Crystal record: VPdS2 (P-6m2)

The starting structure is a calculated one from the Alexandria database (agm003139438).

Our DFT code relaxed the cell in PBEsol, with our DFT code's soft PAW datasets, plane waves to 420 eV, Gaussian smearing of 0.1 eV. A copy was also relaxed with the hybrid HSE06 (our DFT code).

Computing times, on virtual CPUs of a shared AMD EPYC server
Method | k-points | One run
PBEsol (our DFT code) | 15×15×5 | 23 s on 1 CPU
r2SCAN (our DFT code) | 15×15×5 | 33 s on 1 CPU
OFR2 (VASP) | 15×15×5 | not given
HSE06 (our DFT code) | 12×12×4 | 38 s on 4 CPUs
RPA@r2SCAN (VASP) | n/a | not given
One run is the wall time to compute the 4-atom cell from scratch, at fixed geometry with those k-points, plus any analysis of its bands, orbitals and charges, which differs between methods. The RPA's time for a cell covers about twenty starts of its program, on the primitive cell and several k-meshes, which count as one run.

The formation energy's elemental references include the S8 molecule. The plasma energy is the unscreened one, from the bands' slopes on the Fermi surface, which was sampled on a fine grid of its own, and not on the k-mesh. It is not the plasmon's energy, which is shifted by transitions between bands. Among metals that have been measured, Drude fits to optical data mostly come within 10% of such values for simple and noble metals. They are up to about 40% lower for transition metals and their compounds, and lower still for strongly correlated ones. The mean over directions is a root mean square. The resistivity is only the part that phonons cause in a perfect, ordered crystal, by the Boltzmann equation with harmonic phonons and no thermal expansion. ABINIT's is scaled to our DFT code's PBEsol plasma energy. In tests, half of 74 compounds measured 1.1 to 2 times r2SCAN's value, or 1.2 to 2.1 times PBEsol's, in part from their defects. A quarter measured more, carbides often several times as much, and a few about a third less than was computed. The mean over directions is the inverse of the mean conductivity, and is near a polycrystal's value. HSE06 tends to make a metal's bands too wide and its moments too large, so a GGA is often nearer to measurement.

The crystal is hexagonal (P-6m2). Its primitive cell in POSCAR format:
VPdS2
1.0
3.06 0 0
-1.53 2.65 0
0 0 7.4887
S V Pd
2 1 1
Direct
0 0 0.303
0 0 0.697
0.3333 0.6667 0.5
0 0 0

Formation energy (eV/atom): PBEsol gives −0.826, HSE06 gives −0.868
Volume per atom (Å³): PBEsol gives 15.18, HSE06 gives 15.55
Resistivity from phonons at 300 K (mean over directions), in μΩ cm: PBEsol gives 35.7
Drude plasma energy (mean over directions), in eV: PBEsol gives 3.34

It has no band gap in PBEsol, and the states at the Fermi level are mainly V d and Pd d. It has none in HSE06 either.

At 0 K, PBEsol finds no imaginary vibration in a supercell of 200 atoms, though r2SCAN in our DFT code finds an imaginary vibration in a supercell of 576 atoms, which may only come from too few k-points. The RPA's numerical error is about 5 meV per atom in a crystal with a clear gap and 15 in one without, or at times three times that, so it doesn't resolve smaller differences. In RPA@r2SCAN (VASP), at the PBEsol geometry and so with some strain energy, this crystal's formation energy from the elements is −0.827 eV/atom.